Relaxed structures: Sr2AgZn

Films of Sr2AgZn with (110) faces were cut to different thicknesses. Each has the bulk's composition, and bare surfaces. The in-plane lattice was held at the bulk's, and all atoms relaxed.

Sr2AgZn (P4/mmm), relaxed in r2SCAN+SOC (our DFT code):
{"group": "P4/mmm", "cell": {"a": 3.902, "c": 7.722}, "sites": [["Ag", "1c", 0.5, 0.5, 0], ["Sr", "2g", 0, 0, 0.2534], ["Zn", "1d", 0.5, 0.5, 0.5]]}

Sr2AgZn (P4/mmm), relaxed in LDA (SIESTA):
{"group": "P4/mmm", "cell": {"a": 3.782, "c": 7.45}, "sites": [["Ag", "1c", 0.5, 0.5, 0], ["Sr", "2g", 0, 0, 0.252], ["Zn", "1d", 0.5, 0.5, 0.5]]}

The (110) surface of Sr2AgZn (P4/mmm), 5.4 Å film, relaxed in r2SCAN (our DFT code):
8
Lattice="7.7134 0 0 0 5.5221 0 0 0 15.7197" pbc="T T F"
Sr 1.943 2.761 6.372
Sr 5.771 2.761 6.372
Zn 3.857 0 6.827
Ag 0 0 6.872
Ag 0 2.761 8.848
Zn 3.857 2.761 8.893
Sr 1.943 0 9.348
Sr 5.771 0 9.348

The (110) surface of Sr2AgZn (P4/mmm), 5.4 Å film, relaxed in PBEsol (our DFT code):
8
Lattice="7.5966 0 0 0 5.4396 0 0 0 15.7197" pbc="T T F"
Sr 1.901 2.72 6.38
Sr 5.695 2.72 6.38
Ag 0 0 6.883
Zn 3.798 0 6.869
Ag 0 2.72 8.837
Zn 3.798 2.72 8.851
Sr 1.901 0 9.34
Sr 5.695 0 9.34

The (110) surface of Sr2AgZn (P4/mmm), 5.4 Å film, relaxed in r2SCAN+SOC (our DFT code):
8
Lattice="7.7207 0 0 0 5.5183 0 0 0 15.7197" pbc="T T F"
Sr 1.946 2.759 6.368
Sr 5.775 2.759 6.368
Zn 3.86 0 6.828
Ag 0 0 6.882
Ag 0 2.759 8.837
Zn 3.86 2.759 8.892
Sr 1.946 0 9.351
Sr 5.775 0 9.351

The (110) surface of Sr2AgZn (P4/mmm), 5.4 Å film, relaxed in LDA (SIESTA):
8
Lattice="7.4554 0 0 0 5.3473 0 0 0 15.7197" pbc="T T F"
Sr 1.85 2.674 6.437
Sr 5.605 2.674 6.437
Ag 0 0 6.811
Zn 3.728 0 6.869
Ag 0 2.674 8.908
Zn 3.728 2.674 8.851
Sr 1.85 0 9.283
Sr 5.605 0 9.283

The (110) surface of Sr2AgZn (P4/mmm), 8.2 Å film, relaxed in r2SCAN (our DFT code):
12
Lattice="7.7134 0 0 0 5.5221 0 0 0 18.4395" pbc="T T F"
Sr 1.946 2.761 6.447
Sr 5.767 2.761 6.447
Zn 3.857 0 6.632
Ag 0 0 6.679
Sr 1.951 0 9.22
Sr 5.762 0 9.22
Ag 0 2.761 9.22
Zn 3.857 2.761 9.22
Ag 0 0 11.76
Zn 3.857 0 11.808
Sr 1.946 2.761 11.993
Sr 5.767 2.761 11.993

The (110) surface of Sr2AgZn (P4/mmm), 8.2 Å film, relaxed in PBEsol (our DFT code):
12
Lattice="7.5966 0 0 0 5.4396 0 0 0 18.4395" pbc="T T F"
Sr 1.908 2.72 6.476
Sr 5.689 2.72 6.476
Ag 0 0 6.708
Zn 3.798 0 6.684
Sr 1.913 0 9.22
Sr 5.684 0 9.22
Ag 0 2.72 9.22
Zn 3.798 2.72 9.22
Ag 0 0 11.732
Zn 3.798 0 11.755
Sr 1.908 2.72 11.964
Sr 5.689 2.72 11.964

The (110) surface of Sr2AgZn (P4/mmm), 8.2 Å film, relaxed in r2SCAN+SOC (our DFT code):
12
Lattice="7.7207 0 0 0 5.5183 0 0 0 18.4395" pbc="T T F"
Sr 1.947 2.759 6.448
Sr 5.773 2.759 6.448
Zn 3.86 0 6.634
Ag 0 0 6.682
Sr 1.952 0 9.22
Sr 5.768 0 9.22
Ag 0 2.759 9.22
Zn 3.86 2.759 9.22
Ag 0 0 11.758
Zn 3.86 0 11.806
Sr 1.947 2.759 11.991
Sr 5.773 2.759 11.991

The (110) surface of Sr2AgZn (P4/mmm), 8.2 Å film, relaxed in LDA (SIESTA):
12
Lattice="7.4554 0 0 0 5.3473 0 0 0 18.4395" pbc="T T F"
Sr 1.867 2.674 6.541
Sr 5.589 2.674 6.541
Ag 0 0 6.72
Zn 3.728 0 6.713
Sr 1.871 0 9.22
Sr 5.584 0 9.22
Ag 0 2.674 9.22
Zn 3.728 2.674 9.22
Ag 0 0 11.719
Zn 3.728 0 11.727
Sr 1.867 2.674 11.898
Sr 5.589 2.674 11.898

The (110) surface of Sr2AgZn (P4/mmm), 10.9 Å film, relaxed in r2SCAN (our DFT code):
16
Lattice="7.7134 0 0 0 5.5221 0 0 0 21.1592" pbc="T T F"
Sr 1.955 2.761 6.344
Sr 5.759 2.761 6.344
Zn 3.857 0 6.7
Ag 0 0 6.77
Ag 0 2.761 8.945
Zn 3.857 2.761 8.978
Sr 1.954 0 9.279
Sr 5.76 0 9.279
Sr 1.954 2.761 11.881
Sr 5.76 2.761 11.881
Ag 0 0 12.215
Zn 3.857 0 12.181
Ag 0 2.761 14.389
Zn 3.857 2.761 14.459
Sr 1.955 0 14.816
Sr 5.759 0 14.816

The (110) surface of Sr2AgZn (P4/mmm), 10.9 Å film, relaxed in PBEsol (our DFT code):
16
Lattice="7.5966 0 0 0 5.4396 0 0 0 21.1592" pbc="T T F"
Sr 1.914 2.72 6.386
Sr 5.682 2.72 6.386
Ag 0 0 6.828
Zn 3.798 0 6.785
Ag 0 2.72 8.953
Zn 3.798 2.72 8.984
Sr 1.913 0 9.305
Sr 5.684 0 9.305
Sr 1.913 2.72 11.854
Sr 5.684 2.72 11.854
Ag 0 0 12.206
Zn 3.798 0 12.175
Ag 0 2.72 14.332
Zn 3.798 2.72 14.374
Sr 1.914 0 14.773
Sr 5.682 0 14.773

The (110) surface of Sr2AgZn (P4/mmm), 10.9 Å film, relaxed in r2SCAN+SOC (our DFT code):
16
Lattice="7.7207 0 0 0 5.5183 0 0 0 21.1592" pbc="T T F"
Sr 1.956 2.759 6.345
Sr 5.765 2.759 6.345
Zn 3.86 0 6.704
Ag 0 0 6.774
Ag 0 2.759 8.943
Zn 3.86 2.759 8.976
Sr 1.955 0 9.28
Sr 5.766 0 9.28
Sr 1.955 2.759 11.879
Sr 5.766 2.759 11.879
Ag 0 0 12.216
Zn 3.86 0 12.183
Ag 0 2.759 14.386
Zn 3.86 2.759 14.456
Sr 1.956 0 14.814
Sr 5.765 0 14.814

The (110) surface of Sr2AgZn (P4/mmm), 10.9 Å film, relaxed in LDA (SIESTA):
16
Lattice="7.4554 0 0 0 5.3473 0 0 0 21.1592" pbc="T T F"
Sr 1.87 2.674 6.494
Sr 5.586 2.674 6.494
Ag 0 0 6.839
Zn 3.728 0 6.859
Ag 0 2.674 9.047
Zn 3.728 2.674 9.024
Sr 1.868 0 9.331
Sr 5.587 0 9.331
Sr 1.868 2.674 11.828
Sr 5.587 2.674 11.828
Ag 0 0 12.112
Zn 3.728 0 12.135
Ag 0 2.674 14.321
Zn 3.728 2.674 14.3
Sr 1.87 0 14.665
Sr 5.586 0 14.665
